Relaxed structures: BaSrGe4As4

In BaSrGe4As4, every Ge atom was replaced by Sn or Pb. Each began in the structure of BaSrGe4As4, and the atoms and the lattice relaxed within its symmetry.

BaSrGe4As4 (P2/m), relaxed in LDA (VASP):
{"group": "P2/m", "cell": {"a": 6.93, "b": 4.012, "c": 8.777, "beta": 105.14}, "sites": [["As", "2m", 0.4227, 0, 0.246], ["As", "2n", 0.0899, 0.5, 0.749], ["Ba", "1a", 0, 0, 0], ["Ge", "2m", 0.2023, 0, 0.6066], ["Ge", "2n", 0.2946, 0.5, 0.3843], ["Sr", "1e", 0.5, 0.5, 0]]}

BaSrGe4As4 (P2/m), relaxed in r2SCAN+rVV10+SOC (our DFT code):
{"group": "P2/m", "cell": {"a": 6.972, "b": 4.036, "c": 8.992, "beta": 104.86}, "sites": [["As", "2m", 0.4224, 0, 0.2455], ["As", "2n", 0.0904, 0.5, 0.7493], ["Ba", "1a", 0, 0, 0], ["Ge", "2m", 0.2037, 0, 0.6097], ["Ge", "2n", 0.2929, 0.5, 0.3809], ["Sr", "1e", 0.5, 0.5, 0]]}

BaSrGe4As4 (P2/m), relaxed in optB88-vdW (CP2K):
{"group": "P2/m", "cell": {"a": 7.158, "b": 4.146, "c": 9.253, "beta": 104.81}, "sites": [["As", "2m", 0.4206, 0, 0.2366], ["As", "2n", 0.0933, 0.5, 0.7567], ["Ba", "1a", 0, 0, 0], ["Ge", "2m", 0.2072, 0, 0.6183], ["Ge", "2n", 0.2916, 0.5, 0.372], ["Sr", "1e", 0.5, 0.5, 0]]}

BaSrSn4As4 (P2/m), relaxed in r2SCAN+rVV10 (our DFT code):
{"group": "P2/m", "cell": {"a": 7.367, "b": 4.259, "c": 9.358, "beta": 105.13}, "sites": [["As", "2m", 0.4149, 0, 0.2241], ["As", "2n", 0.0969, 0.5, 0.77], ["Ba", "1a", 0, 0, 0], ["Sn", "2m", 0.2082, 0, 0.6205], ["Sn", "2n", 0.2911, 0.5, 0.3716], ["Sr", "1e", 0.5, 0.5, 0]]}

BaSrSn4As4 (P2/m), relaxed in rVV10 (our DFT code):
{"group": "P2/m", "cell": {"a": 7.51, "b": 4.346, "c": 9.593, "beta": 105.0}, "sites": [["As", "2m", 0.413, 0, 0.2176], ["As", "2n", 0.0988, 0.5, 0.7762], ["Ba", "1a", 0, 0, 0], ["Sn", "2m", 0.21, 0, 0.6263], ["Sn", "2n", 0.2895, 0.5, 0.3657], ["Sr", "1e", 0.5, 0.5, 0]]}

BaSrSn4As4 (P2/m), relaxed in LDA (VASP):
{"group": "P2/m", "cell": {"a": 7.296, "b": 4.22, "c": 9.177, "beta": 105.26}, "sites": [["As", "2m", 0.4143, 0, 0.2226], ["As", "2n", 0.0973, 0.5, 0.7718], ["Ba", "1a", 0, 0, 0], ["Sn", "2m", 0.2077, 0, 0.619], ["Sn", "2n", 0.2916, 0.5, 0.3732], ["Sr", "1e", 0.5, 0.5, 0]]}

BaSrSn4As4 (P2/m), relaxed in r2SCAN+rVV10+SOC (our DFT code):
{"group": "P2/m", "cell": {"a": 7.366, "b": 4.261, "c": 9.35, "beta": 105.13}, "sites": [["As", "2m", 0.4149, 0, 0.2242], ["As", "2n", 0.0969, 0.5, 0.77], ["Ba", "1a", 0, 0, 0], ["Sn", "2m", 0.2082, 0, 0.6206], ["Sn", "2n", 0.291, 0.5, 0.3717], ["Sr", "1e", 0.5, 0.5, 0]]}

BaSrPb4As4 (P2/m), relaxed in rVV10 (our DFT code):
{"group": "P2/m", "cell": {"a": 7.645, "b": 4.428, "c": 9.864, "beta": 104.8}, "sites": [["As", "2m", 0.4086, 0, 0.2052], ["As", "2n", 0.1027, 0.5, 0.7881], ["Ba", "1a", 0, 0, 0], ["Pb", "2m", 0.2138, 0, 0.6358], ["Pb", "2n", 0.2864, 0.5, 0.3553], ["Sr", "1e", 0.5, 0.5, 0]]}

BaSrPb4As4 (P2/m), relaxed in vdW-DF3-opt1 (Quantum ESPRESSO):
{"group": "P2/m", "cell": {"a": 7.509, "b": 4.349, "c": 9.685, "beta": 104.8}, "sites": [["As", "2m", 0.4092, 0, 0.2061], ["As", "2n", 0.1023, 0.5, 0.7867], ["Ba", "1a", 0, 0, 0], ["Pb", "2m", 0.2133, 0, 0.6343], ["Pb", "2n", 0.2869, 0.5, 0.3563], ["Sr", "1e", 0.5, 0.5, 0]]}

BaSrPb4As4 (P2/m), relaxed in LDA (VASP):
{"group": "P2/m", "cell": {"a": 7.435, "b": 4.307, "c": 9.491, "beta": 104.96}, "sites": [["As", "2m", 0.409, 0, 0.2076], ["As", "2n", 0.1016, 0.5, 0.7861], ["Ba", "1a", 0, 0, 0], ["Pb", "2m", 0.2119, 0, 0.6312], ["Pb", "2n", 0.2879, 0.5, 0.3602], ["Sr", "1e", 0.5, 0.5, 0]]}

BaSrPb4As4 (P2/m), relaxed in r2SCAN+rVV10+SOC (our DFT code):
{"group": "P2/m", "cell": {"a": 7.501, "b": 4.341, "c": 9.752, "beta": 104.73}, "sites": [["As", "2m", 0.4095, 0, 0.208], ["As", "2n", 0.1017, 0.5, 0.785], ["Ba", "1a", 0, 0, 0], ["Pb", "2m", 0.2135, 0, 0.6351], ["Pb", "2n", 0.2866, 0.5, 0.356], ["Sr", "1e", 0.5, 0.5, 0]]}

BaSrPb4As4 (P2/m), relaxed in optB88-vdW (CP2K):
{"group": "P2/m", "cell": {"a": 7.65, "b": 4.43, "c": 10.128, "beta": 104.36}, "sites": [["As", "2m", 0.4076, 0, 0.2001], ["As", "2n", 0.1052, 0.5, 0.7924], ["Ba", "1a", 0, 0, 0], ["Pb", "2m", 0.2169, 0, 0.6433], ["Pb", "2n", 0.2834, 0.5, 0.347], ["Sr", "1e", 0.5, 0.5, 0]]}

BaSrSn4As4 (P2/m), held on the lattice of BaSrGe4As4, relaxed in r2SCAN+rVV10 (our DFT code):
{"group": "P2/m", "cell": {"a": 6.971, "b": 4.035, "c": 8.996, "beta": 104.85}, "sites": [["As", "2m", 0.4159, 0, 0.2244], ["As", "2n", 0.0976, 0.5, 0.7685], ["Ba", "1a", 0, 0, 0], ["Sn", "2m", 0.2059, 0, 0.6123], ["Sn", "2n", 0.2932, 0.5, 0.3772], ["Sr", "1e", 0.5, 0.5, 0]]}

BaSrSn4As4 (P2/m), held on the lattice of BaSrGe4As4, relaxed in rVV10 (our DFT code):
{"group": "P2/m", "cell": {"a": 7.149, "b": 4.14, "c": 9.217, "beta": 104.84}, "sites": [["As", "2m", 0.4146, 0, 0.2197], ["As", "2n", 0.099, 0.5, 0.773], ["Ba", "1a", 0, 0, 0], ["Sn", "2m", 0.2075, 0, 0.6166], ["Sn", "2n", 0.292, 0.5, 0.3731], ["Sr", "1e", 0.5, 0.5, 0]]}

BaSrSn4As4 (P2/m), held on the lattice of BaSrGe4As4, relaxed in LDA (VASP):
{"group": "P2/m", "cell": {"a": 6.929, "b": 4.012, "c": 8.777, "beta": 105.13}, "sites": [["As", "2m", 0.4153, 0, 0.2217], ["As", "2n", 0.0987, 0.5, 0.7711], ["Ba", "1a", 0, 0, 0], ["Sn", "2m", 0.2061, 0, 0.6115], ["Sn", "2n", 0.2935, 0.5, 0.3772], ["Sr", "1e", 0.5, 0.5, 0]]}

BaSrSn4As4 (P2/m), held on the lattice of BaSrGe4As4, relaxed in r2SCAN+rVV10+SOC (our DFT code):
{"group": "P2/m", "cell": {"a": 6.973, "b": 4.036, "c": 8.993, "beta": 104.86}, "sites": [["As", "2m", 0.4159, 0, 0.2245], ["As", "2n", 0.0975, 0.5, 0.7684], ["Ba", "1a", 0, 0, 0], ["Sn", "2m", 0.2059, 0, 0.6123], ["Sn", "2n", 0.2933, 0.5, 0.3773], ["Sr", "1e", 0.5, 0.5, 0]]}
